Orthorhombic Cs2SnBr3I3 from first principles

Cs2SnBr3I3 was built from Cs2SnCl3I3 (Fmm2; itself made from Cs2SnI6 by substitution) by replacing Cl by Br.

Structure relaxed by PBE in our DFT code. Also run on that structure: the hybrid HSE06 (VASP) and r2SCAN (VASP). Relaxed separately: the machine-learned potential PET-OMAD-S.

Computing times, on virtual CPUs of a shared Intel Xeon (Granite Rapids) server
Method | k-points | One run
PBE (our DFT code) | 4×4×4 | 2.5 min on 1 CPU
r2SCAN (VASP) | 4×4×4 | not given
HSE06 (VASP) | 2×2×2 | not given
PET-OMAD-S | n/a | under 1 s on 1 CPU
One run is the wall time to compute the 9-atom cell from scratch, at fixed geometry with those k-points, plus any analysis of its bands, orbitals and charges, which differs between methods.

Spin-orbit coupling is left out of the properties listed below, though the crystal holds I. The formation energy's elemental references include the Br2 molecule and the I2 molecule.

Orthorhombic, Fmm2 (No. 42), with a = 11.608 Å, b = 11.713 Å, c = 11.773 Å
Br 8c (0, 0.2285, 0.0033), 4a (0, 0, 0.2294)
Sn 4a (0, 0, 0.0030)
I 8d (0.2488, 0, 0.0019), 4a (0, 0, 0.7564)
Cs 8b (1/4, 1/4, 0.2504)

Sn has 3 Br at 2.67 to 2.68 and 3 I at 2.89 to 2.90 Å.

Property | Method and value
Band gap (eV) | PBE gives 0.58, HSE06 gives 1.38, r2SCAN gives 0.83
Formation energy (eV/atom) | PBE gives −1.200, PET-OMAD-S gives −1.230
Volume per atom (Å³) | PBE gives 44.46, PET-OMAD-S gives 39.29
Harmonic-mean electron mass (m_e) | PBE gives 0.350

In PBE the gap is direct; the valence edge is mainly I p; the conduction edge is mainly I p, Sn s and Br p.

A sample of this composition has been made, with a cell that fits Fm-3m (quoted by Karim et al., 2019).

At 0 K, PBE finds a vibration that is very soft or unstable.